Relaxed structures: In6Al2P5Sb3

In In6Al2P5Sb3, one In atom in 12 (site 5 of 6) was replaced by Ga, Ru or Cd. All runs used one cell of 32 atoms, in which the atoms and the lattice relaxed.

In6Al2P5Sb3 (Pm), relaxed in optPBE-vdW (VASP):
{"group": "Pm", "cell": {"a": 7.506, "b": 4.313, "c": 14.401, "beta": 99.73}, "sites": [["Al", "1a", 0.7532, 0, 0.2548], ["Al", "1b", 0.7718, 0.5, 0.7389], ["In", "1a", 0.2287, 0, 0.7417], ["In", "1a", 0.4961, 0, 0.4831], ["In", "1a", 0.9987, 0, 0.0217], ["In", "1b", 0.2486, 0.5, 0.2513], ["In", "1b", 0.5179, 0.5, 0.0219], ["In", "1b", 0.9903, 0.5, 0.4899], ["P", "1a", 0.0476, 0, 0.202], ["P", "1a", 0.8084, 0, 0.424], ["P", "1b", 0.0475, 0.5, 0.6769], ["P", "1b", 0.3063, 0.5, 0.4333], ["P", "1b", 0.5866, 0.5, 0.2058], ["Sb", "1a", 0.3104, 0, 0.9438], ["Sb", "1a", 0.5738, 0, 0.6824], ["Sb", "1b", 0.8141, 0.5, 0.9285]]}

In6Al2P5Sb3 (Pm), relaxed in r2SCAN+rVV10 (our DFT code):
{"group": "Pm", "cell": {"a": 7.367, "b": 4.251, "c": 14.153, "beta": 99.82}, "sites": [["Al", "1a", 0.7532, 0, 0.2549], ["Al", "1b", 0.7708, 0.5, 0.7396], ["In", "1a", 0.2286, 0, 0.742], ["In", "1a", 0.4962, 0, 0.4833], ["In", "1a", 0.998, 0, 0.0206], ["In", "1b", 0.2488, 0.5, 0.2513], ["In", "1b", 0.516, 0.5, 0.0208], ["In", "1b", 0.991, 0.5, 0.4907], ["P", "1a", 0.0495, 0, 0.2013], ["P", "1a", 0.8096, 0, 0.4252], ["P", "1b", 0.0489, 0.5, 0.6772], ["P", "1b", 0.3067, 0.5, 0.4335], ["P", "1b", 0.5848, 0.5, 0.2049], ["Sb", "1a", 0.311, 0, 0.9433], ["Sb", "1a", 0.5727, 0, 0.6824], ["Sb", "1b", 0.8143, 0.5, 0.929]]}

In6Al2P5Sb3 (Pm), relaxed in PBEsol0 (our DFT code):
{"group": "Pm", "cell": {"a": 7.31, "b": 4.225, "c": 14.051, "beta": 99.84}, "sites": [["Al", "1a", 0.7528, 0, 0.2545], ["Al", "1b", 0.7701, 0.5, 0.7404], ["In", "1a", 0.228, 0, 0.742], ["In", "1a", 0.4961, 0, 0.4836], ["In", "1a", 0.9993, 0, 0.0204], ["In", "1b", 0.2488, 0.5, 0.2514], ["In", "1b", 0.5153, 0.5, 0.0198], ["In", "1b", 0.991, 0.5, 0.4909], ["P", "1a", 0.051, 0, 0.2011], ["P", "1a", 0.8098, 0, 0.4257], ["P", "1b", 0.0491, 0.5, 0.6773], ["P", "1b", 0.3068, 0.5, 0.4337], ["P", "1b", 0.5831, 0.5, 0.204], ["Sb", "1a", 0.3115, 0, 0.9427], ["Sb", "1a", 0.5716, 0, 0.6824], ["Sb", "1b", 0.8158, 0.5, 0.9303]]}

Ga substituting for In (site 5 of 6) in In6Al2P5Sb3 (Pm), 1 in 12, relaxed in r2SCAN (our DFT code):
32
Lattice="7.3614 4.2482 0.0084 -7.3614 4.2482 -0.0084 -2.4379 -4.2482 13.9488" pbc="T T T"
In -0.049 0.02 0.322
In -3.612 2.124 0.28
In 3.726 2.124 0.33
In -0.049 4.228 0.322
P -3.555 2.124 2.848
P -0.07 0.093 2.853
P 3.702 2.124 2.903
P -0.07 4.156 2.853
In -6.142 2.124 3.496
Ga 1.195 2.124 3.548
Al -2.438 0.009 3.553
Al -2.438 4.239 3.553
P -2.436 -0.001 5.924
P 1.201 2.124 5.923
P -2.436 4.249 5.924
P -6.161 2.124 6.038
In 2.469 4.236 6.715
In -4.893 4.26 6.707
In -1.251 2.124 6.821
In -1.262 6.372 6.842
P -1.293 -2.124 9.442
P -1.294 2.124 9.433
Sb -4.809 -0.003 9.496
Sb 2.552 0.003 9.504
Al -3.491 -2.124 10.311
In -0.125 0.002 10.344
Al -3.492 2.124 10.329
In -0.125 4.246 10.344
Sb -3.628 -2.124 12.954
Sb -3.632 2.124 13.006
Sb -7.372 0.002 13.144
Sb -0.011 -0.002 13.152

Ga substituting for In (site 5 of 6) in In6Al2P5Sb3 (Pm), 1 in 12, relaxed in PBEsol (our DFT code):
32
Lattice="7.3378 4.2208 0.0096 -7.3378 4.2208 -0.0096 -2.4277 -4.2208 13.8873" pbc="T T T"
In -0.051 0.018 0.346
In -3.596 2.11 0.292
In 3.719 2.11 0.349
In -0.051 4.203 0.346
P -3.551 2.11 2.843
P -0.072 0.089 2.859
P 3.683 2.11 2.906
P -0.072 4.132 2.859
Al -2.434 0.002 3.528
Ga 1.197 2.11 3.515
Al -2.434 4.219 3.528
In 1.212 6.331 3.486
P -2.428 -0.001 5.899
P 1.197 2.11 5.893
P -2.428 4.221 5.899
P -6.138 2.11 6.01
In -4.875 4.236 6.669
In 2.463 4.206 6.679
In -1.24 2.11 6.778
In -1.252 6.331 6.802
P -1.274 -2.11 9.39
P -1.278 2.11 9.38
Sb -4.795 -0.004 9.45
Sb 2.543 0.004 9.46
Al -3.467 -2.11 10.257
In -0.123 0.003 10.294
Al -3.472 2.11 10.275
In -0.123 4.218 10.294
Sb -3.615 -2.11 12.894
Sb -3.624 2.11 12.943
Sb -7.357 0.002 13.084
Sb -0.019 -0.002 13.094

Ga substituting for In (site 5 of 6) in In6Al2P5Sb3 (Pm), 1 in 12, relaxed in optPBE-vdW (VASP):
32
Lattice="7.4648 4.2967 0.0122 -7.4648 4.2967 -0.0122 -2.4652 -4.2967 14.1399" pbc="T T T"
In -0.053 0.02 0.347
In -3.657 2.148 0.301
In -0.053 4.277 0.347
In 3.796 2.148 0.356
P -0.088 0.087 2.906
P -3.595 2.148 2.902
P -0.088 4.21 2.906
P 3.774 2.148 2.961
Al -2.471 0.005 3.599
Ga 1.212 2.148 3.585
Al -2.471 4.291 3.599
In 1.235 6.445 3.554
P -2.473 0 5.991
P 1.217 2.148 6.003
P -2.473 4.297 5.991
P -6.246 2.148 6.118
In -4.96 4.311 6.792
In 2.505 4.282 6.805
In -1.268 2.148 6.901
In -1.279 6.445 6.923
P -1.31 -2.148 9.566
Sb -4.865 -0.004 9.623
Sb 2.6 0.004 9.635
P -1.311 2.148 9.557
Al -3.524 -2.148 10.441
In -0.12 0.002 10.483
Al -3.527 2.148 10.453
In -0.12 4.295 10.483
Sb -3.673 -2.148 13.123
Sb -3.671 2.148 13.167
Sb -7.475 0.005 13.329
Sb -0.01 -0.005 13.341

Ga substituting for In (site 5 of 6) in In6Al2P5Sb3 (Pm), 1 in 12, relaxed in r2SCAN+rVV10 (our DFT code):
32
Lattice="7.3307 4.2312 0.0078 -7.3307 4.2312 -0.0078 -2.4289 -4.2312 13.8981" pbc="T T T"
In -0.053 0.02 0.325
In -3.594 2.116 0.28
In 3.709 2.116 0.33
In -0.053 4.211 0.325
P -0.069 0.093 2.847
P -3.541 2.116 2.839
P -0.069 4.138 2.847
P 3.684 2.116 2.895
Al -2.429 0.008 3.539
Ga 1.193 2.116 3.532
Al -2.429 4.223 3.539
In 1.215 6.347 3.487
P -2.426 -0.001 5.904
P 1.195 2.116 5.9
P -2.426 4.232 5.904
P -6.136 2.116 6.014
In -4.874 4.243 6.682
In 2.457 4.219 6.69
In -1.244 2.116 6.797
In -1.256 6.347 6.818
P -1.285 -2.116 9.406
P -1.286 2.116 9.398
Sb -4.792 -0.002 9.461
Sb 2.538 0.002 9.469
Al -3.477 -2.116 10.27
In -0.126 0.002 10.309
Al -3.478 2.116 10.291
In -0.126 4.229 10.309
Sb -3.612 -2.116 12.901
Sb -3.618 2.116 12.956
Sb -7.345 0.001 13.096
Sb -0.014 -0.001 13.104

Ga substituting for In (site 5 of 6) in In6Al2P5Sb3 (Pm), 1 in 12, relaxed in PBEsol0 (our DFT code):
32
Lattice="7.2799 4.2066 0.0079 -7.2799 4.2066 -0.0079 -2.4116 -4.2066 13.7922" pbc="T T T"
In -0.036 0.02 0.313
In -3.566 2.103 0.259
In 3.683 2.103 0.309
In -0.036 4.187 0.313
P -0.062 0.089 2.819
P -3.528 2.103 2.803
P -0.062 4.117 2.819
P 3.645 2.103 2.86
Al -2.418 0.009 3.507
In -6.073 2.103 3.455
Ga 1.184 2.103 3.508
Al -2.418 4.197 3.507
P -2.411 -0.001 5.866
P 1.187 2.103 5.865
P -2.411 4.207 5.866
P -6.095 2.103 5.97
In -4.842 4.217 6.637
In 2.438 4.196 6.645
In -1.24 2.103 6.749
In 6.031 2.103 6.777
P -1.274 -2.103 9.335
P -1.278 2.103 9.328
Sb -4.767 -0.003 9.391
Sb 2.513 0.003 9.399
Al -3.459 -2.103 10.204
In -0.129 0.002 10.23
Al -3.463 2.103 10.227
In -0.129 4.204 10.23
Sb -3.573 -2.103 12.82
Sb -3.583 2.103 12.878
Sb -7.282 0 12.988
Sb -0.003 0 12.996

Ga substituting for In (site 5 of 6) in In6Al2P5Sb3 (Pm), 1 in 12, relaxed in HSE06 (our DFT code):
32
Lattice="7.3467 4.2477 0.0083 -7.3467 4.2477 -0.0083 -2.4333 -4.2477 13.9154" pbc="T T T"
In -0.04 0.019 0.308
In -3.597 2.124 0.262
In 3.718 2.124 0.311
In -0.04 4.229 0.308
P -0.068 0.088 2.839
P -3.553 2.124 2.831
P -0.068 4.159 2.839
P 3.69 2.124 2.887
Al -2.436 0.011 3.541
In -6.129 2.124 3.489
Ga 1.19 2.124 3.542
Al -2.436 4.236 3.541
P -2.434 -0.001 5.913
P 1.198 2.124 5.919
P -2.434 4.249 5.913
P -6.15 2.124 6.025
In 2.462 4.237 6.706
In -4.885 4.258 6.698
In -1.254 2.124 6.808
In 6.084 2.124 6.837
P -1.293 -2.124 9.421
P -1.295 2.124 9.414
Sb -4.805 -0.003 9.479
Sb 2.542 0.003 9.487
Al -3.49 -2.124 10.294
In -0.131 0.002 10.325
Al -3.493 2.124 10.315
In -0.131 4.246 10.325
Sb -3.604 -2.124 12.93
Sb -3.616 2.124 12.985
Sb -7.347 0 13.111
Sb 0 0 13.12

Ru substituting for In (site 5 of 6) in In6Al2P5Sb3 (Pm), 1 in 12, relaxed in r2SCAN (our DFT code):
32
Lattice="7.3451 4.2176 -0.005 -7.3451 4.2176 0.005 -2.458 -4.2176 13.907" pbc="T T T"
In -3.617 2.109 0.323
In -0.045 0.051 0.421
In 3.727 2.109 0.398
In -0.045 4.166 0.421
P -0.033 0.255 2.943
P -3.566 2.109 2.864
P 3.679 2.109 2.947
P -0.033 3.962 2.943
Ru 1.263 2.109 3.445
Al -2.425 0.01 3.546
Al -2.425 4.207 3.546
In 1.171 6.326 3.476
P 1.174 2.109 5.683
P -2.447 0.002 5.912
P -2.447 4.216 5.912
P -6.165 2.109 6.026
In 2.434 4.18 6.628
In -4.911 4.256 6.633
In -1.229 2.109 6.761
In -1.272 6.326 6.807
P -1.321 -2.109 9.407
Sb -4.837 -0.007 9.445
Sb 2.508 0.007 9.439
P -1.313 2.109 9.389
Al -3.513 -2.109 10.269
In -0.153 0.001 10.302
Al -3.505 2.109 10.28
In -0.153 4.216 10.302
Sb -3.654 -2.109 12.915
Sb -3.624 2.109 13.006
Sb -7.391 0.016 13.112
Sb -0.046 -0.016 13.107

Ru substituting for In (site 5 of 6) in In6Al2P5Sb3 (Pm), 1 in 12, relaxed in PBEsol (our DFT code):
32
Lattice="7.3209 4.1721 0.0043 -7.3209 4.1721 -0.0043 -2.4323 -4.1721 13.8723" pbc="T T T"
In -3.599 2.086 0.327
In 3.723 2.086 0.43
In -0.049 0.045 0.471
In -0.049 4.128 0.471
P -3.556 2.086 2.852
P -0.019 0.256 2.977
P 3.621 2.086 2.968
P -0.019 3.916 2.977
Ru 1.269 2.086 3.429
Al -2.416 -0.005 3.522
Al -2.416 4.177 3.522
In 1.167 6.258 3.455
P 1.191 2.086 5.651
P -2.433 0.004 5.89
P -2.433 4.169 5.89
P -6.131 2.086 5.994
In 2.438 4.13 6.615
In -4.883 4.214 6.611
In -1.195 2.086 6.723
In -1.251 6.258 6.771
P -1.286 2.086 9.342
P -1.294 -2.086 9.363
Sb -4.813 -0.007 9.414
Sb 2.508 0.007 9.418
Al -3.472 -2.086 10.24
Al -3.465 2.086 10.246
In -0.141 0.003 10.271
In -0.141 4.17 10.271
Sb -3.621 -2.086 12.881
Sb -3.602 2.086 12.959
Sb -7.38 0.022 13.064
Sb -0.059 -0.022 13.068

Ru substituting for In (site 5 of 6) in In6Al2P5Sb3 (Pm), 1 in 12, relaxed in optPBE-vdW (VASP):
32
Lattice="7.4498 4.2491 0.0048 -7.4498 4.2491 -0.0048 -2.4743 -4.2491 14.1268" pbc="T T T"
In -3.651 2.125 0.338
In 3.793 2.125 0.442
In -0.045 0.046 0.463
In -0.045 4.203 0.463
P -3.599 2.125 2.913
P -0.035 0.269 3.018
P 3.708 2.125 3.025
P -0.035 3.98 3.018
Ru 1.276 2.125 3.498
In 1.188 6.374 3.521
Al -2.457 0.004 3.6
Al -2.457 4.245 3.6
P 1.206 2.125 5.753
P -2.48 0.005 5.988
P -2.48 4.244 5.988
P -6.246 2.125 6.104
In 2.477 4.21 6.735
In -4.973 4.288 6.731
In -1.226 2.125 6.853
In -1.281 6.374 6.897
P -1.332 -2.125 9.544
P -1.324 2.125 9.53
Sb -4.886 -0.008 9.586
Sb 2.563 0.008 9.591
Al -3.535 -2.125 10.422
Al -3.53 2.125 10.43
In -0.137 0.002 10.46
In -0.137 4.248 10.46
Sb -3.68 -2.125 13.106
Sb -3.666 2.125 13.191
Sb -7.495 0.02 13.311
Sb -0.045 -0.02 13.316

Ru substituting for In (site 5 of 6) in In6Al2P5Sb3 (Pm), 1 in 12, relaxed in r2SCAN+rVV10 (our DFT code):
32
Lattice="7.3146 4.1998 -0.0052 -7.3146 4.1998 0.0052 -2.4481 -4.1998 13.8593" pbc="T T T"
In -3.602 2.1 0.324
In -0.051 0.048 0.427
In 3.713 2.1 0.399
In -0.051 4.151 0.427
P -0.032 0.254 2.939
P -3.553 2.1 2.857
P 3.668 2.1 2.94
P -0.032 3.946 2.939
Ru 1.267 2.1 3.428
Al -2.416 0.009 3.533
Al -2.416 4.191 3.533
In 1.163 6.3 3.458
P 1.17 2.1 5.663
P -2.436 0.003 5.894
P -2.436 4.197 5.894
P -6.139 2.1 6.003
In -4.891 4.239 6.609
In 2.423 4.161 6.604
In -1.219 2.1 6.738
In -1.266 6.3 6.784
P -1.312 -2.1 9.373
Sb -4.82 -0.008 9.41
Sb 2.495 0.008 9.405
P -1.304 2.1 9.353
Al -3.497 -2.1 10.233
Al -3.49 2.1 10.239
In -0.153 0.001 10.268
In -0.153 4.198 10.268
Sb -3.638 -2.1 12.869
Sb -3.61 2.1 12.953
Sb -7.367 0.016 13.067
Sb -0.052 -0.016 13.062

Ru substituting for In (site 5 of 6) in In6Al2P5Sb3 (Pm), 1 in 12, relaxed in HSE06 (our DFT code):
32
Lattice="7.3697 4.1858 0.0057 -7.3697 4.1858 -0.0057 -2.4459 -4.1858 13.8894" pbc="T T T"
In -3.633 2.093 0.315
In -0.032 0.062 0.427
In 3.778 2.093 0.397
In -0.032 4.123 0.427
P -0.035 0.264 2.944
P -3.587 2.093 2.852
P 3.728 2.093 2.941
P -0.035 3.922 2.944
Ru 1.296 2.093 3.43
Al -2.426 0.013 3.541
Al -2.426 4.173 3.541
In 1.182 6.279 3.491
P 1.173 2.093 5.674
P -2.458 0.003 5.907
P -2.458 4.183 5.907
P -6.187 2.093 6.022
In 2.448 4.141 6.624
In -4.921 4.231 6.618
In -1.223 2.093 6.747
In -1.273 6.279 6.798
P -1.315 -2.093 9.396
Sb -4.846 -0.008 9.425
Sb 2.524 0.008 9.431
P -1.305 2.093 9.374
Al -3.509 -2.093 10.257
In -0.137 0.002 10.29
Al -3.501 2.093 10.264
In -0.137 4.184 10.29
Sb -3.669 -2.093 12.898
Sb -3.601 2.093 12.985
Sb -7.407 0.027 13.087
Sb -0.037 -0.027 13.093

Cd substituting for In (site 5 of 6) in In6Al2P5Sb3 (Pm), 1 in 12, relaxed in r2SCAN (our DFT code):
32
Lattice="7.3895 4.2171 0.0272 -7.3895 4.2171 -0.0272 -2.4115 -4.2171 14.0809" pbc="T T T"
In -3.63 2.109 0.343
In -0.056 -0.016 0.382
In 3.779 2.109 0.395
In -0.056 4.233 0.382
P -0.125 0.013 2.863
P -3.577 2.109 2.893
P 3.84 2.109 2.919
P -0.125 4.204 2.863
Cd 1.272 2.109 3.541
Al -2.421 -0.031 3.569
Al -2.421 4.248 3.569
In 1.189 6.326 3.554
P -2.443 0.004 5.965
P -2.443 4.214 5.965
P -6.168 2.109 6.085
P 1.211 2.109 6.102
In -4.9 4.242 6.772
In 2.489 4.192 6.799
In -1.225 2.109 6.878
In -1.253 6.326 6.878
P -1.282 -2.109 9.516
P -1.28 2.109 9.517
Sb -4.798 0.003 9.576
Sb 2.591 -0.003 9.603
Al -3.475 -2.109 10.404
In -0.094 0.001 10.416
Al -3.468 2.109 10.394
In -0.094 4.216 10.416
Sb -3.61 -2.109 13.081
Sb -3.621 2.109 13.053
Sb -7.379 0.01 13.232
Sb 0.01 -0.01 13.259

Cd substituting for In (site 5 of 6) in In6Al2P5Sb3 (Pm), 1 in 12, relaxed in PBEsol (our DFT code):
32
Lattice="7.3495 4.1941 0.0253 -7.3495 4.1941 -0.0253 -2.4017 -4.1941 14.0194" pbc="T T T"
In -3.61 2.097 0.339
In -0.063 -0.02 0.393
In 3.756 2.097 0.394
In -0.063 4.214 0.393
P -0.114 0.024 2.866
P -3.565 2.097 2.882
P 3.804 2.097 2.91
P -0.114 4.171 2.866
Al -2.413 -0.029 3.55
Cd 1.269 2.097 3.521
Al -2.413 4.223 3.55
In 1.184 6.291 3.537
P -2.432 0.005 5.942
P -2.432 4.19 5.942
P -6.133 2.097 6.06
P 1.205 2.097 6.058
In -4.875 4.221 6.744
In -1.216 2.097 6.845
In 2.475 4.167 6.77
In -1.245 6.291 6.843
P -1.268 -2.097 9.463
Sb -4.779 0.002 9.534
P -1.263 2.097 9.464
Sb 2.571 -0.002 9.559
Al -3.444 2.097 10.345
Al -3.451 -2.097 10.36
In -0.099 0 10.373
In -0.099 4.194 10.373
Sb -3.588 -2.097 13.026
Sb -3.607 2.097 12.994
Sb -7.353 0.011 13.173
Sb -0.003 -0.011 13.199

Cd substituting for In (site 5 of 6) in In6Al2P5Sb3 (Pm), 1 in 12, relaxed in optPBE-vdW (VASP):
32
Lattice="7.4812 4.2701 0.0297 -7.4812 4.2701 -0.0297 -2.4373 -4.2701 14.2737" pbc="T T T"
In -0.063 -0.019 0.395
In -3.669 2.135 0.354
In 3.833 2.135 0.41
In -0.063 4.289 0.395
P -0.134 0.018 2.911
P -3.61 2.135 2.942
P -0.134 4.252 2.911
P 3.899 2.135 2.972
Al -2.45 -0.031 3.62
Cd 1.295 2.135 3.585
Al -2.45 4.301 3.62
In 1.201 6.405 3.604
P -2.476 0.004 6.034
P -2.476 4.266 6.034
P -6.243 2.135 6.167
P 1.227 2.135 6.178
In 2.52 4.243 6.894
In -4.961 4.297 6.865
In -1.241 2.135 6.966
In -1.271 6.405 6.965
P -1.302 -2.135 9.642
P -1.299 2.135 9.643
Sb -4.849 0.002 9.705
Sb 2.632 -0.002 9.735
Al -3.509 -2.135 10.54
Al -3.503 2.135 10.527
In -0.093 0.001 10.56
In -0.093 4.27 10.56
Sb -3.659 2.135 13.221
Sb -3.645 -2.135 13.252
Sb -7.469 0.011 13.419
Sb 0.012 -0.011 13.449

Cd substituting for In (site 5 of 6) in In6Al2P5Sb3 (Pm), 1 in 12, relaxed in r2SCAN+rVV10 (our DFT code):
32
Lattice="7.3613 4.199 0.0268 -7.3613 4.199 -0.0268 -2.4028 -4.199 14.0311" pbc="T T T"
In -3.616 2.099 0.341
In -0.058 -0.017 0.385
In 3.765 2.099 0.392
In -0.058 4.216 0.385
P -0.123 0.015 2.859
P -3.565 2.099 2.884
P 3.825 2.099 2.91
P -0.123 4.184 2.859
Cd 1.273 2.099 3.522
In 1.187 6.298 3.54
Al -2.414 -0.029 3.558
Al -2.414 4.228 3.558
P -2.435 0.004 5.947
P -2.435 4.195 5.947
P -6.146 2.099 6.065
P 1.204 2.099 6.076
In -4.883 4.225 6.748
In 2.478 4.173 6.775
In -1.221 2.099 6.855
In -1.248 6.298 6.855
P -1.274 -2.099 9.479
Sb -4.782 0.003 9.541
P -1.271 2.099 9.48
Sb 2.579 -0.003 9.568
Al -3.46 -2.099 10.367
In -0.093 0.001 10.381
Al -3.452 2.099 10.355
In -0.093 4.198 10.381
Sb -3.596 -2.099 13.032
Sb -3.608 2.099 13.003
Sb -7.355 0.01 13.184
Sb 0.006 -0.01 13.211

Cd substituting for In (site 5 of 6) in In6Al2P5Sb3 (Pm), 1 in 12, relaxed in HSE06 (our DFT code):
32
Lattice="7.3391 4.2324 0.0138 -7.3391 4.2324 -0.0138 -2.4205 -4.2324 14.0893" pbc="T T T"
In -0.068 -0.016 0.384
In -3.616 2.116 0.351
In 3.745 2.116 0.388
In -0.068 4.249 0.384
P -0.12 0.008 2.863
P -3.557 2.116 2.897
P 3.811 2.116 2.908
P -0.12 4.224 2.863
Cd 1.249 2.116 3.548
Al -2.411 -0.032 3.575
Al -2.411 4.265 3.575
In 1.173 6.349 3.555
P -2.434 0.003 5.974
P -2.434 4.229 5.974
P -6.133 2.116 6.099
P 1.196 2.116 6.11
In 2.458 4.208 6.799
In -4.881 4.257 6.785
In -1.234 2.116 6.884
In -1.259 6.349 6.882
P -1.288 -2.116 9.519
P -1.286 2.116 9.521
Sb -4.78 0.003 9.587
Sb 2.56 -0.003 9.601
Al -3.475 -2.116 10.415
In -0.116 0 10.413
Al -3.469 2.116 10.405
In -0.116 4.232 10.413
Sb -3.598 -2.116 13.096
Sb -3.607 2.116 13.067
Sb -7.349 0.01 13.239
Sb -0.01 -0.01 13.253
